Relaxed structures: CuAgHgSnTe4

Biaxial strain was applied to CuAgHgSnTe4 in the (001) plane. Positive strain is tensile. Indices refer to the conventional cell of the ordered crystal (C2). On the tetragonal axes of the simpler crystal in which Ag and Cu aren't told apart, (001) is of the type {110}. The atoms and the rest of the lattice relaxed, so that the only stress is the imposed one.

CuAgHgSnTe4 (I-4), relaxed in PBEsol (Quantum ESPRESSO):
{"group": "I-4", "cell": {"a": 6.354, "c": 12.386}, "sites": [["Ag", "2c", 0, 0.5, 0.25], ["Cu", "2d", 0, 0.5, 0.75], ["Hg", "2a", 0, 0, 0], ["Sn", "2b", 0, 0, 0.5], ["Te", "8g", 0.2348, 0.7398, 0.6378]]}

CuAgHgSnTe4 (I-4), relaxed in BEEF-vdW (VASP):
{"group": "I-4", "cell": {"a": 6.552, "c": 12.72}, "sites": [["Ag", "2c", 0, 0.5, 0.25], ["Cu", "2d", 0, 0.5, 0.75], ["Hg", "2a", 0, 0, 0], ["Sn", "2b", 0, 0, 0.5], ["Te", "8g", 0.2308, 0.2582, 0.6366]]}

CuAgHgSnTe4 (I-4), +0.75% biaxial strain in the (001) plane, relaxed in r2SCAN (VASP):
{"group": "C2", "cell": {"a": 8.992, "b": 12.603, "c": 6.402, "beta": 134.58}, "sites": [["Ag", "2b", 0, 0.2484, 0.5], ["Cu", "2b", 0, 0.7493, 0.5], ["Hg", "2a", 0, 0.9995, 0], ["Sn", "2a", 0, 0.4996, 0], ["Te", "4c", 0.232, 0.637, 0.9724], ["Te", "4c", 0.2408, 0.8645, 0.5084]]}

CuAgHgSnTe4 (I-4), +0.75% biaxial strain in the (001) plane, relaxed in PBEsol (Quantum ESPRESSO):
{"group": "C2", "cell": {"a": 8.918, "b": 12.48, "c": 6.352, "beta": 134.55}, "sites": [["Ag", "2b", 0, 0.2484, 0.5], ["Cu", "2b", 0, 0.7492, 0.5], ["Hg", "2a", 0, 0.9995, 0], ["Sn", "2a", 0, 0.4995, 0], ["Te", "4c", 0.2345, 0.6385, 0.9742], ["Te", "4c", 0.24, 0.8632, 0.505]]}

CuAgHgSnTe4 (I-4), +0.75% biaxial strain in the (001) plane, relaxed in BEEF-vdW (VASP):
{"group": "C2", "cell": {"a": 9.203, "b": 12.818, "c": 6.552, "beta": 134.57}, "sites": [["Ag", "2b", 0, 0.2483, 0.5], ["Cu", "2b", 0, 0.7495, 0.5], ["Hg", "2a", 0, 0.9996, 0], ["Sn", "2a", 0, 0.4996, 0], ["Te", "4c", 0.2304, 0.6371, 0.972], ["Te", "4c", 0.2423, 0.8644, 0.5113]]}

CuAgHgSnTe4 (I-4), +1.5% biaxial strain in the (001) plane, relaxed in r2SCAN (VASP):
{"group": "C2", "cell": {"a": 8.935, "b": 12.697, "c": 6.404, "beta": 134.16}, "sites": [["Ag", "2b", 0, 0.2465, 0.5], ["Cu", "2b", 0, 0.7492, 0.5], ["Hg", "2a", 0, 0.999, 0], ["Sn", "2a", 0, 0.4993, 0], ["Te", "4c", 0.2316, 0.6375, 0.9715], ["Te", "4c", 0.2415, 0.8655, 0.5088]]}

CuAgHgSnTe4 (I-4), +1.5% biaxial strain in the (001) plane, relaxed in PBEsol (Quantum ESPRESSO):
{"group": "C2", "cell": {"a": 8.857, "b": 12.573, "c": 6.353, "beta": 134.13}, "sites": [["Ag", "2b", 0, 0.2467, 0.5], ["Cu", "2b", 0, 0.7487, 0.5], ["Hg", "2a", 0, 0.9988, 0], ["Sn", "2a", 0, 0.4992, 0], ["Te", "4c", 0.2343, 0.6391, 0.9736], ["Te", "4c", 0.2404, 0.8642, 0.5053]]}

CuAgHgSnTe4 (I-4), +1.5% biaxial strain in the (001) plane, relaxed in BEEF-vdW (VASP):
{"group": "C2", "cell": {"a": 9.147, "b": 12.914, "c": 6.556, "beta": 134.17}, "sites": [["Ag", "2b", 0, 0.2469, 0.5], ["Cu", "2b", 0, 0.749, 0.5], ["Hg", "2a", 0, 0.9991, 0], ["Sn", "2a", 0, 0.4993, 0], ["Te", "4c", 0.2301, 0.6376, 0.9715], ["Te", "4c", 0.2427, 0.8653, 0.5118]]}

CuAgHgSnTe4 (I-4), +2.25% biaxial strain in the (001) plane, relaxed in r2SCAN (VASP):
{"group": "C2", "cell": {"a": 8.881, "b": 12.791, "c": 6.408, "beta": 133.76}, "sites": [["Ag", "2b", 0, 0.2449, 0.5], ["Cu", "2b", 0, 0.749, 0.5], ["Hg", "2a", 0, 0.9985, 0], ["Sn", "2a", 0, 0.499, 0], ["Te", "4c", 0.2312, 0.6379, 0.9707], ["Te", "4c", 0.2422, 0.8664, 0.5093]]}

CuAgHgSnTe4 (I-4), +2.25% biaxial strain in the (001) plane, relaxed in PBEsol (Quantum ESPRESSO):
{"group": "C2", "cell": {"a": 8.785, "b": 12.666, "c": 6.351, "beta": 133.67}, "sites": [["Ag", "2b", 0, 0.2453, 0.5], ["Cu", "2b", 0, 0.7479, 0.5], ["Hg", "2a", 0, 0.9982, 0], ["Sn", "2a", 0, 0.4988, 0], ["Te", "4c", 0.2344, 0.6398, 0.9733], ["Te", "4c", 0.2403, 0.8652, 0.5049]]}

CuAgHgSnTe4 (I-4), +2.25% biaxial strain in the (001) plane, relaxed in BEEF-vdW (VASP):
{"group": "C2", "cell": {"a": 9.095, "b": 13.009, "c": 6.561, "beta": 133.78}, "sites": [["Ag", "2b", 0, 0.2453, 0.5], ["Cu", "2b", 0, 0.7487, 0.5], ["Hg", "2a", 0, 0.9987, 0], ["Sn", "2a", 0, 0.499, 0], ["Te", "4c", 0.2297, 0.638, 0.9708], ["Te", "4c", 0.2433, 0.8662, 0.5124]]}

CuAgHgSnTe4 (I-4), +2.25% biaxial strain in the (001) plane, other dimensions held, relaxed in r2SCAN (VASP):
{"group": "C2", "cell": {"a": 9.053, "b": 12.791, "c": 6.474, "beta": 134.36}, "sites": [["Ag", "2b", 0, 0.2475, 0.5], ["Cu", "2b", 0, 0.7495, 0.5], ["Hg", "2a", 0, 0.9994, 0], ["Sn", "2a", 0, 0.4993, 0], ["Te", "4c", 0.231, 0.6369, 0.9716], ["Te", "4c", 0.2417, 0.8653, 0.5098]]}

CuAgHgSnTe4 (I-4), +2.25% biaxial strain in the (001) plane, other dimensions held, relaxed in PBEsol (Quantum ESPRESSO):
{"group": "C2", "cell": {"a": 8.985, "b": 12.666, "c": 6.425, "beta": 134.36}, "sites": [["Ag", "2b", 0, 0.2521, 0.5], ["Cu", "2b", 0, 0.7511, 0.5], ["Hg", "2a", 0, 0.0007, 0], ["Sn", "2a", 0, 0.5007, 0], ["Te", "4c", 0.2344, 0.6362, 0.4939], ["Te", "4c", 0.24, 0.8615, 0.9738]]}

CuAgHgSnTe4 (I-4), +2.25% biaxial strain in the (001) plane, other dimensions held, relaxed in BEEF-vdW (VASP):
{"group": "C2", "cell": {"a": 9.266, "b": 13.009, "c": 6.626, "beta": 134.36}, "sites": [["Ag", "2b", 0, 0.2479, 0.5], ["Cu", "2b", 0, 0.7491, 0.5], ["Hg", "2a", 0, 0.9996, 0], ["Sn", "2a", 0, 0.4992, 0], ["Te", "4c", 0.2293, 0.637, 0.9715], ["Te", "4c", 0.2429, 0.8651, 0.513]]}
